Relaxed structures: Cd3Zn3S2Se4

In Cd3Zn3S2Se4, one S atom in 4 (next to 2 Cd and 2 Zn) was replaced by Cl or Te. All runs used one cell of 24 atoms, in which the atoms and the lattice relaxed.

Cd3Zn3S2Se4 (Pm), relaxed in r2SCAN+rVV10:
{"group": "Pm", "cell": {"a": 7.07, "b": 4.068, "c": 10.085, "beta": 90.31}, "sites": [["Cd", "1a", 0.1699, 0, 0.6819], ["Cd", "1a", 0.8429, 0, 0.3179], ["Cd", "1b", 0.6601, 0.5, 0.6765], ["S", "1a", 0.1672, 0, 0.9325], ["S", "1b", 0.019, 0.5, 0.2339], ["Se", "1a", 0.4839, 0, 0.2465], ["Se", "1a", 0.8351, 0, 0.5769], ["Se", "1b", 0.3277, 0.5, 0.5658], ["Se", "1b", 0.668, 0.5, 0.9368], ["Zn", "1a", 0.4883, 0, 0.0049], ["Zn", "1b", 0.0142, 0.5, 0.0033], ["Zn", "1b", 0.3236, 0.5, 0.3231]]}

Cl substituting for S (next to 2 Cd and 2 Zn) in Cd3Zn3S2Se4 (Pm), 1 in 4, relaxed in r2SCAN:
24
Lattice="0 -8.235 0 -7.1734 -4.1175 0.0114 0.0161 -4.1175 -10.2035" pbc="T T T"
Zn -0.067 -4.117 -9.983
Se -4.775 -12.352 -9.551
Se -4.761 -8.235 -9.575
S -1.184 -10.293 -9.514
S -1.184 -6.177 -9.514
Cd -1.216 -10.301 -6.955
Cd -1.216 -6.169 -6.955
Cd -4.716 -12.352 -6.901
Cd -4.742 -8.235 -6.917
Se -5.991 -10.303 -5.904
Se -5.991 -6.167 -5.904
Se -2.359 -8.235 -5.803
Se -2.349 -4.118 -5.781
Zn -2.508 -8.235 -3.379
Cd -5.957 -10.168 -3.291
Cd -5.957 -6.302 -3.291
Zn -2.293 -4.117 -3.329
Se -3.44 -10.311 -2.491
Se -3.44 -6.159 -2.491
Cl -0.165 -8.235 -2.381
S -0.145 -4.118 -2.376
Zn -3.498 -6.198 -0.015
Zn -0.086 -4.117 -0.012
Zn -3.498 -2.037 -0.015

Cl substituting for S (next to 2 Cd and 2 Zn) in Cd3Zn3S2Se4 (Pm), 1 in 4, relaxed in PBEsol:
24
Lattice="0 -8.1813 0 -7.1201 -4.0906 0.0087 0.0122 -4.0906 -10.1136" pbc="T T T"
Zn -0.072 -4.091 -9.903
Se -4.746 -12.272 -9.465
Se -4.73 -8.181 -9.485
S -1.179 -10.224 -9.432
S -1.179 -6.138 -9.432
Cd -1.211 -10.232 -6.901
Cd -4.715 -8.181 -6.851
Cd -1.211 -6.131 -6.901
Cd -4.686 -12.272 -6.839
Se -5.954 -10.237 -5.854
Se -5.954 -6.125 -5.854
Se -2.344 -8.181 -5.763
Se -2.333 -4.091 -5.743
Cd -5.912 -10.096 -3.262
Zn -2.47 -8.181 -3.345
Cd -5.912 -6.266 -3.262
Zn -2.28 -4.091 -3.306
Se -3.417 -10.246 -2.47
Se -3.417 -6.117 -2.47
Cl -0.159 -8.181 -2.365
S -0.144 -4.091 -2.358
Zn -3.474 -6.156 -0.006
Zn -0.085 -4.091 -0.005
Zn -3.474 -2.025 -0.006

Cl substituting for S (next to 2 Cd and 2 Zn) in Cd3Zn3S2Se4 (Pm), 1 in 4, relaxed in r2SCAN+rVV10:
24
Lattice="0 -8.19 0 -7.1369 -4.095 0.0132 0.0186 -4.095 -10.1547" pbc="T T T"
Zn -0.065 -4.095 -9.939
Se -4.75 -12.285 -9.508
S -1.175 -10.235 -9.472
Se -4.736 -8.19 -9.532
S -1.175 -6.145 -9.472
Cd -4.688 -12.285 -6.871
Cd -1.207 -10.244 -6.929
Cd -4.714 -8.19 -6.886
Cd -1.207 -6.136 -6.929
Se -5.959 -10.247 -5.87
Se -5.959 -6.133 -5.87
Se -2.342 -8.19 -5.772
Se -2.333 -4.095 -5.753
Zn -2.492 -8.19 -3.359
Cd -5.93 -10.121 -3.267
Cd -5.93 -6.258 -3.267
Zn -2.279 -4.095 -3.314
Se -3.422 -10.257 -2.478
Se -3.422 -6.123 -2.478
Cl -0.17 -8.19 -2.359
S -0.142 -4.095 -2.363
Zn -3.481 -6.163 -0.013
Zn -0.086 -4.095 -0.009
Zn -3.481 -2.027 -0.013

Te substituting for S (next to 2 Cd and 2 Zn) in Cd3Zn3S2Se4 (Pm), 1 in 4, relaxed in r2SCAN:
24
Lattice="0 -8.256 0 -7.1916 -4.128 0.0113 0.0159 -4.128 -10.2257" pbc="T T T"
Zn -0.087 -4.128 -10.07
Se -4.787 -12.384 -9.557
Se -4.753 -8.256 -9.592
S -1.205 -10.302 -9.467
S -1.205 -6.21 -9.467
Cd -4.735 -8.256 -6.99
Cd -4.742 -12.384 -6.893
Cd -1.231 -10.315 -6.913
Cd -1.231 -6.197 -6.913
Se -5.99 -10.292 -5.962
Se -5.99 -6.22 -5.962
Se -2.409 -8.256 -5.817
Se -2.369 -4.128 -5.766
Zn -2.477 -8.256 -3.375
Cd -5.957 -10.161 -3.338
Cd -5.957 -6.351 -3.338
Zn -2.32 -4.128 -3.295
Se -3.467 -10.323 -2.498
Se -3.467 -6.189 -2.498
Te -0.088 -8.256 -2.426
S -0.152 -4.128 -2.373
Zn -3.503 -6.211 -0.033
Zn -0.1 -4.128 -0.021
Zn -3.503 -2.045 -0.033

Te substituting for S (next to 2 Cd and 2 Zn) in Cd3Zn3S2Se4 (Pm), 1 in 4, relaxed in PBEsol:
24
Lattice="0 -8.1987 0 -7.1378 -4.0994 0.0101 0.0142 -4.0994 -10.1429" pbc="T T T"
Zn -0.091 -4.099 -9.982
Se -4.754 -12.298 -9.474
Se -4.723 -8.199 -9.523
S -1.195 -10.23 -9.39
S -1.195 -6.168 -9.39
Cd -1.22 -10.244 -6.862
Cd -4.701 -8.199 -6.94
Cd -1.22 -6.153 -6.862
Cd -4.711 -12.298 -6.832
Se -5.945 -10.217 -5.911
Se -5.945 -6.18 -5.911
Se -2.391 -8.199 -5.781
Se -2.352 -4.099 -5.728
Zn -2.465 -8.199 -3.355
Cd -5.915 -10.091 -3.308
Cd -5.915 -6.307 -3.308
Zn -2.3 -4.099 -3.273
Se -3.443 -10.253 -2.478
Se -3.443 -6.145 -2.478
Te -0.089 -8.199 -2.408
S -0.147 -4.099 -2.355
Zn -3.475 -6.17 -0.025
Zn -0.097 -4.099 -0.014
Zn -3.475 -2.029 -0.025

Te substituting for S (next to 2 Cd and 2 Zn) in Cd3Zn3S2Se4 (Pm), 1 in 4, relaxed in r2SCAN+rVV10:
24
Lattice="0 -8.2112 0 -7.1543 -4.1056 0.0116 0.0163 -4.1056 -10.1839" pbc="T T T"
Zn -0.086 -4.106 -10.026
Se -4.728 -8.211 -9.561
Se -4.763 -12.317 -9.518
S -1.198 -10.246 -9.428
S -1.198 -6.176 -9.428
Cd -4.707 -8.211 -6.97
Cd -4.714 -12.317 -6.867
Cd -1.227 -10.259 -6.889
Cd -1.227 -6.163 -6.889
Se -5.959 -10.235 -5.937
Se -5.959 -6.188 -5.937
Se -2.397 -8.211 -5.79
Se -2.356 -4.106 -5.737
Zn -2.463 -8.211 -3.36
Cd -5.926 -10.1 -3.326
Cd -5.926 -6.323 -3.326
Zn -2.31 -4.106 -3.279
Se -3.45 -10.267 -2.486
Se -3.45 -6.155 -2.486
Te -0.083 -8.211 -2.416
S -0.154 -4.106 -2.357
Zn -3.484 -6.179 -0.032
Zn -0.099 -4.106 -0.013
Zn -3.484 -2.033 -0.032
